Crystal record: PtZr2S3Te3 (Cm)

PtZr2S3Te3 was derived from HfZr2S3Te3 (Cm; itself made from ZrTe2 by substitution) by replacing Hf by Pt.

Method
The geometry is from r2SCAN+D3(BJ) (our DFT code, 500 eV cutoff) under symmetry constraints. Single-point runs followed with r2SCAN+rVV10+SOC (our DFT code). Values from the hybrid HSE06+D3(BJ) (our DFT code) and rVV10 (our DFT code) follow a separate relaxation.

Computing times, on virtual CPUs of a shared AMD EPYC server
Method | k-points | One run
r2SCAN+D3(BJ) (our DFT code) | 8×5×8 | 3.2 min on 1 CPU
r2SCAN+D3(BJ) (VASP) | 8×5×8 | not given
rVV10 (our DFT code) | 8×5×8 | 2.1 min on 1 CPU
r2SCAN+rVV10+SOC (our DFT code) | 8×5×8 | 2 min on 6 CPUs
HISS (our DFT code) | 4×3×4 | 68 s on 2 CPUs
HSE06+D3(BJ) (our DFT code) | 8×5×8 | 81 s on 12 CPUs
One run is the wall time to compute the 9-atom cell from scratch, at fixed geometry with those k-points, plus any analysis of its bands, orbitals and charges, which differs between methods.

The formation energy's elemental references include the S8 molecule. HSE06+D3(BJ) (our DFT code): In tests on layered crystals, this functional made a layer's own lattice about 1% too small, and put the layers about 3% too close.

Properties
Property | r2SCAN+D3(BJ) | HSE06+D3(BJ) | rVV10 | r2SCAN+rVV10+SOC
Band gap (eV) | 0.25 | 0.40 | 0.11 | 0.13
Formation energy (eV/atom) | −1.061 | −1.072 | −0.918 | n/a
Volume per atom (Å³) | 25.11 | 22.92 | 25.79 | n/a

The hybrid HISS in our DFT code disagrees on the band gap, giving 0.78 eV.

Stability
At 0 K, rVV10 finds it unstable, with imaginary vibration at the zone centre (down to 65i cm⁻¹).

Structure
The crystal is monoclinic (Cm). Its primitive cell in POSCAR format:
PtZr2S3Te3
1.0
0 3.7983 0
-0.3263 0 6.3495
9.3965 -1.8992 -0.5064
S Zr Te Pt
3 2 3 1
Direct
0.0917 0.7752 0.1833
0.2259 0.1873 0.4519
0.4477 0.7929 0.8954
0.6651 0.9651 0.3302
0.3438 0.9936 0.6876
0.557 0.27 0.114
0.7747 0.6867 0.5495
0.8988 0.3095 0.7976
0.9952 0.0197 0.9905